Relaxed structures: Ta4Ga2C

Films of Ta4Ga2C with (100) faces were cut to different thicknesses. Each has the bulk's composition, and bare surfaces. Indices refer to the conventional cell of the ordered crystal (Pbam). The in-plane lattice was held at the bulk's, and all atoms relaxed.

Ta4Ga2C (Pbam), relaxed in PBEsol:
{"group": "Pbam", "cell": {"a": 7.185, "b": 9.865, "c": 3.059}, "sites": [["C", "2b", 0, 0, 0.5], ["Ga", "4g", 0.0611, 0.3717, 0], ["Ta", "4g", 0.1802, 0.0788, 0], ["Ta", "4h", 0.1387, 0.8038, 0.5]]}

Ta4Ga2C (Pbam), relaxed in r2SCAN+SOC:
{"group": "Pbam", "cell": {"a": 7.215, "b": 9.902, "c": 3.077}, "sites": [["C", "2b", 0, 0, 0.5], ["Ga", "4g", 0.0615, 0.3716, 0], ["Ta", "4g", 0.1797, 0.0789, 0], ["Ta", "4h", 0.1389, 0.8033, 0.5]]}

The (100) surface of Ta4Ga2C (Pbam), 3.6 Å film, relaxed in r2SCAN:
7
Lattice="9.9097 0 0 0 3.0776 0 0 0 15.589" pbc="T T F"
Ta 8.22 1.539 6.558
Ta 0.905 0 6.69
Ga 6.152 0 7.378
C 0 1.539 7.794
Ga 3.758 0 8.211
Ta 9.004 0 8.899
Ta 1.69 1.539 9.031

The (100) surface of Ta4Ga2C (Pbam), 3.6 Å film, relaxed in PBEsol:
7
Lattice="9.8649 0 0 0 3.0593 0 0 0 15.589" pbc="T T F"
Ta 8.197 1.53 6.556
Ta 0.917 0 6.697
Ga 6.144 0 7.404
C 0 1.53 7.794
Ga 3.721 0 8.185
Ta 8.948 0 8.892
Ta 1.668 1.53 9.033

The (100) surface of Ta4Ga2C (Pbam), 7.2 Å film, relaxed in r2SCAN:
14
Lattice="9.9097 0 0 0 3.0776 0 0 0 19.1813" pbc="T T F"
Ta 0.761 0 6.817
Ta 8.176 1.539 7.117
Ga 3.339 0 7.301
Ga 5.936 0 7.489
C 0.205 1.539 8.102
Ta 9.357 0 9.427
Ta 1.955 1.539 9.457
Ta 6.91 1.539 9.724
Ta 4.402 0 9.754
C 5.16 1.539 11.079
Ga 0.981 0 11.693
Ga 8.293 0 11.881
Ta 3.221 1.539 12.065
Ta 5.716 0 12.364

The (100) surface of Ta4Ga2C (Pbam), 7.2 Å film, relaxed in PBEsol:
14
Lattice="9.8649 0 0 0 3.0593 0 0 0 19.1813" pbc="T T F"
Ta 0.757 0 6.84
Ta 8.148 1.53 7.136
Ga 3.324 0 7.287
Ga 5.914 0 7.492
C 0.194 1.53 8.129
Ta 9.31 0 9.443
Ta 1.948 1.53 9.446
Ta 4.378 0 9.738
Ta 6.88 1.53 9.735
C 5.126 1.53 11.052
Ga 0.982 0 11.689
Ga 8.256 0 11.894
Ta 3.216 1.53 12.045
Ta 5.689 0 12.342

The (100) surface of Ta4Ga2C (Pbam), 10.8 Å film, relaxed in r2SCAN:
21
Lattice="9.9097 0 0 0 3.0776 0 0 0 22.7736" pbc="T T F"
Ta 0.753 0 6.529
Ta 8.113 1.539 6.901
Ga 3.58 0 7.369
C 0.119 1.539 7.825
Ga 6.165 0 8.048
Ta 1.944 1.539 8.878
Ta 9.178 0 9.093
Ta 4.205 0 10.065
Ta 6.858 1.539 10.292
Ga 1.315 0 11.007
C 4.955 1.539 11.387
Ga 8.595 0 11.767
Ta 3.052 1.539 12.481
Ta 5.705 0 12.708
Ta 0.732 0 13.68
Ta 7.965 1.539 13.896
Ga 3.744 0 14.725
C 9.791 1.539 14.949
Ga 6.33 0 15.405
Ta 1.797 1.539 15.873
Ta 9.156 0 16.245

The (100) surface of Ta4Ga2C (Pbam), 10.8 Å film, relaxed in PBEsol:
21
Lattice="9.8649 0 0 0 3.0593 0 0 0 22.7736" pbc="T T F"
Ta 0.755 0 6.551
Ta 8.079 1.53 6.902
Ga 3.56 0 7.365
C 0.104 1.53 7.845
Ga 6.146 0 8.072
Ta 1.931 1.53 8.886
Ta 9.132 0 9.108
Ta 4.18 0 10.07
Ta 6.821 1.53 10.304
Ga 1.307 0 11.01
C 4.932 1.53 11.387
Ga 8.558 0 11.763
Ta 3.044 1.53 12.469
Ta 5.685 0 12.704
Ta 0.733 0 13.666
Ta 7.933 1.53 13.888
Ga 3.719 0 14.702
C 9.761 1.53 14.929
Ga 6.305 0 15.408
Ta 1.786 1.53 15.872
Ta 9.11 0 16.223

The (100) surface of Ta4Ga2C (Pbam), 10.8 Å film, relaxed in r2SCAN+SOC:
21
Lattice="9.9016 0 0 0 3.0772 0 0 0 22.7736" pbc="T T F"
Ta 0.745 0 6.53
Ta 8.103 1.539 6.897
Ga 3.574 0 7.366
C 0.114 1.539 7.827
Ga 6.16 0 8.051
Ta 1.942 1.539 8.876
Ta 9.169 0 9.097
Ta 4.201 0 10.068
Ta 6.853 1.539 10.293
Ga 1.314 0 11.006
C 4.951 1.539 11.387
Ga 8.588 0 11.768
Ta 3.048 1.539 12.48
Ta 5.701 0 12.705
Ta 0.732 0 13.677
Ta 7.96 1.539 13.897
Ga 3.742 0 14.723
C 9.788 1.539 14.946
Ga 6.327 0 15.407
Ta 1.798 1.539 15.877
Ta 9.157 0 16.244
